Trigonal Cu2WCl6 from first principles

This crystal was built from Cu2MoCl6 (R3) by replacing Mo by W.

r2SCAN+D3(BJ): meta-GGA DFT (VASP), gave the structure

Computing times, on virtual CPUs of a shared Intel Xeon server
Method | k-points | One run
r2SCAN+D3(BJ) (VASP) | 6×6×6 | not given
r2SCAN+D3(BJ) (GPAW) | 6×6×6 | 4.5 min on 8 CPUs
TM (VASP) | 6×6×6 | not given
HLE17 (VASP) | 6×6×6 | not given
HSE06+D3(BJ) (VASP) | 3×3×3 | not given
One run is the wall time to compute the 9-atom cell from scratch, at fixed geometry with those k-points, plus any analysis of its bands, orbitals and charges, which differs between methods.

A review of the runs doubts the band gap, as a missing or small moment may come from starting with too little spin, or none.

The crystal is trigonal (R3). Its primitive cell in fractional coordinates:
a, b, c = 6.724, 6.724, 6.724 Å; α, β, γ = 55.54°, 55.54°, 55.54°
Cl 0.2135 0.8323 0.5027
Cl 0.8323 0.5027 0.2135
Cl 0.5027 0.2135 0.8323
Cl 0.3752 0.6682 0.9889
Cl 0.6682 0.9889 0.3752
Cl 0.9889 0.3752 0.6682
Cu 0.0071 0.0071 0.0071
Cu 0.8508 0.8508 0.8508
W 0.596 0.596 0.596

W has 6 Cl at 2.37 Å.

Property | r2SCAN+D3(BJ)
Formation energy (eV/atom) | −0.761
Volume per atom (Å³) | 21.41

It has no band gap in r2SCAN+D3(BJ).